Relaxed structures: Co2NiAl

A uniaxial stress strained Co2NiAl along [110]. Positive strain is tensile. The atoms and the rest of the lattice relaxed, so that the only stress is the imposed one.

Co2NiAl (P4/mmm), spin-polarized, relaxed in mBEEF (VASP):
{"group": "P4/mmm", "cell": {"a": 3.417, "c": 3.832}, "sites": [["Al", "1a", 0, 0, 0], ["Co", "2e", 0, 0.5, 0.5], ["Ni", "1c", 0.5, 0.5, 0]]}

Co2NiAl (P4/mmm), spin-polarized, relaxed in HSE03 (our DFT code):
{"group": "P4/mmm", "cell": {"a": 3.434, "c": 3.979}, "sites": [["Al", "1a", 0, 0, 0], ["Co", "2e", 0, 0.5, 0.5], ["Ni", "1c", 0.5, 0.5, 0]]}

Co2NiAl (P4/mmm), -1% uniaxial strain along [110], spin-polarized, relaxed in r2SCAN (our DFT code):
{"group": "Cmmm", "cell": {"a": 4.8, "b": 4.851, "c": 3.845}, "sites": [["Al", "2a", 0, 0, 0], ["Co", "4f", 0.25, 0.25, 0.5], ["Ni", "2b", 0, 0.5, 0]]}

Co2NiAl (P4/mmm), -1% uniaxial strain along [110], spin-polarized, relaxed in PBEsol (VASP):
{"group": "Cmmm", "cell": {"a": 4.825, "b": 4.88, "c": 3.707}, "sites": [["Al", "2a", 0, 0, 0], ["Co", "4f", 0.25, 0.25, 0.5], ["Ni", "2b", 0, 0.5, 0]]}

Co2NiAl (P4/mmm), -1% uniaxial strain along [110], spin-polarized, relaxed in mBEEF (VASP):
{"group": "Cmmm", "cell": {"a": 4.785, "b": 4.833, "c": 3.847}, "sites": [["Al", "2a", 0, 0, 0], ["Co", "4f", 0.25, 0.25, 0.5], ["Ni", "2b", 0, 0.5, 0]]}

Co2NiAl (P4/mmm), -1% uniaxial strain along [110], spin-polarized, relaxed in HSE06 (our DFT code):
{"group": "Cmmm", "cell": {"a": 4.805, "b": 4.853, "c": 3.989}, "sites": [["Al", "2a", 0, 0, 0], ["Co", "4f", 0.25, 0.25, 0.5], ["Ni", "2b", 0, 0.5, 0]]}

Co2NiAl (P4/mmm), -1% uniaxial strain along [110], spin-polarized, relaxed in HSE03 (our DFT code):
{"group": "Cmmm", "cell": {"a": 4.808, "b": 4.857, "c": 3.989}, "sites": [["Al", "2a", 0, 0, 0], ["Co", "4f", 0.25, 0.25, 0.5], ["Ni", "2b", 0, 0.5, 0]]}

Co2NiAl (P4/mmm), -2% uniaxial strain along [110], spin-polarized, relaxed in r2SCAN (our DFT code):
{"group": "Cmmm", "cell": {"a": 4.752, "b": 4.853, "c": 3.859}, "sites": [["Al", "2a", 0, 0, 0], ["Co", "4f", 0.25, 0.25, 0.5], ["Ni", "2b", 0, 0.5, 0]]}

Co2NiAl (P4/mmm), -2% uniaxial strain along [110], spin-polarized, relaxed in PBEsol (VASP):
{"group": "Cmmm", "cell": {"a": 4.776, "b": 4.887, "c": 3.724}, "sites": [["Al", "2a", 0, 0, 0], ["Co", "4f", 0.25, 0.25, 0.5], ["Ni", "2b", 0, 0.5, 0]]}

Co2NiAl (P4/mmm), -2% uniaxial strain along [110], spin-polarized, relaxed in mBEEF (VASP):
{"group": "Cmmm", "cell": {"a": 4.736, "b": 4.832, "c": 3.862}, "sites": [["Al", "2a", 0, 0, 0], ["Co", "4f", 0.25, 0.25, 0.5], ["Ni", "2b", 0, 0.5, 0]]}

Co2NiAl (P4/mmm), -2% uniaxial strain along [110], spin-polarized, relaxed in HSE06 (our DFT code):
{"group": "Cmmm", "cell": {"a": 4.756, "b": 4.853, "c": 3.999}, "sites": [["Al", "2a", 0, 0, 0], ["Co", "4f", 0.25, 0.25, 0.5], ["Ni", "2b", 0, 0.5, 0]]}

Co2NiAl (P4/mmm), -2% uniaxial strain along [110], spin-polarized, relaxed in HSE03 (our DFT code):
{"group": "Cmmm", "cell": {"a": 4.76, "b": 4.856, "c": 4.0}, "sites": [["Al", "2a", 0, 0, 0], ["Co", "4f", 0.25, 0.25, 0.5], ["Ni", "2b", 0, 0.5, 0]]}

Co2NiAl (P4/mmm), -3% uniaxial strain along [110], spin-polarized, relaxed in r2SCAN (our DFT code):
{"group": "Cmmm", "cell": {"a": 4.703, "b": 4.854, "c": 3.876}, "sites": [["Al", "2a", 0, 0, 0], ["Co", "4f", 0.25, 0.25, 0.5], ["Ni", "2b", 0, 0.5, 0]]}

Co2NiAl (P4/mmm), -3% uniaxial strain along [110], spin-polarized, relaxed in PBEsol (VASP):
{"group": "Cmmm", "cell": {"a": 4.727, "b": 4.895, "c": 3.74}, "sites": [["Al", "2a", 0, 0, 0], ["Co", "4f", 0.25, 0.25, 0.5], ["Ni", "2b", 0, 0.5, 0]]}

Co2NiAl (P4/mmm), -3% uniaxial strain along [110], spin-polarized, relaxed in LDA (our DFT code):
{"group": "Cmmm", "cell": {"a": 4.686, "b": 4.847, "c": 3.68}, "sites": [["Al", "2a", 0, 0, 0], ["Co", "4f", 0.25, 0.25, 0.5], ["Ni", "2b", 0, 0.5, 0]]}

Co2NiAl (P4/mmm), -3% uniaxial strain along [110], spin-polarized, relaxed in mBEEF (VASP):
{"group": "Cmmm", "cell": {"a": 4.688, "b": 4.832, "c": 3.877}, "sites": [["Al", "2a", 0, 0, 0], ["Co", "4f", 0.25, 0.25, 0.5], ["Ni", "2b", 0, 0.5, 0]]}

Co2NiAl (P4/mmm), -3% uniaxial strain along [110], spin-polarized, relaxed in HSE06 (our DFT code):
{"group": "Cmmm", "cell": {"a": 4.708, "b": 4.855, "c": 4.009}, "sites": [["Al", "2a", 0, 0, 0], ["Co", "4f", 0.25, 0.25, 0.5], ["Ni", "2b", 0, 0.5, 0]]}

Co2NiAl (P4/mmm), -3% uniaxial strain along [110], spin-polarized, relaxed in HSE03 (our DFT code):
{"group": "Cmmm", "cell": {"a": 4.711, "b": 4.853, "c": 4.013}, "sites": [["Al", "2a", 0, 0, 0], ["Co", "4f", 0.25, 0.25, 0.5], ["Ni", "2b", 0, 0.5, 0]]}

Co2NiAl (P4/mmm), -3% uniaxial strain along [110], other dimensions held, spin-polarized, relaxed in r2SCAN (our DFT code):
{"group": "Cmmm", "cell": {"a": 4.703, "b": 4.849, "c": 3.83}, "sites": [["Al", "2a", 0, 0, 0], ["Co", "4f", 0.25, 0.25, 0.5], ["Ni", "2b", 0, 0.5, 0]]}

Co2NiAl (P4/mmm), -3% uniaxial strain along [110], other dimensions held, spin-polarized, relaxed in PBEsol (VASP):
{"group": "Cmmm", "cell": {"a": 4.727, "b": 4.873, "c": 3.689}, "sites": [["Al", "2a", 0, 0, 0], ["Co", "4f", 0.25, 0.25, 0.5], ["Ni", "2b", 0, 0.5, 0]]}

Co2NiAl (P4/mmm), -3% uniaxial strain along [110], other dimensions held, spin-polarized, relaxed in mBEEF (VASP):
{"group": "Cmmm", "cell": {"a": 4.688, "b": 4.833, "c": 3.833}, "sites": [["Al", "2a", 0, 0, 0], ["Co", "4f", 0.25, 0.25, 0.5], ["Ni", "2b", 0, 0.5, 0]]}

Co2NiAl (P4/mmm), -3% uniaxial strain along [110], other dimensions held, spin-polarized, relaxed in HSE06 (our DFT code):
{"group": "Cmmm", "cell": {"a": 4.708, "b": 4.853, "c": 3.978}, "sites": [["Al", "2a", 0, 0, 0], ["Co", "4f", 0.25, 0.25, 0.5], ["Ni", "2b", 0, 0.5, 0]]}

Co2NiAl (P4/mmm), -3% uniaxial strain along [110], other dimensions held, spin-polarized, relaxed in HSE03 (our DFT code):
{"group": "Cmmm", "cell": {"a": 4.711, "b": 4.857, "c": 3.979}, "sites": [["Al", "2a", 0, 0, 0], ["Co", "4f", 0.25, 0.25, 0.5], ["Ni", "2b", 0, 0.5, 0]]}
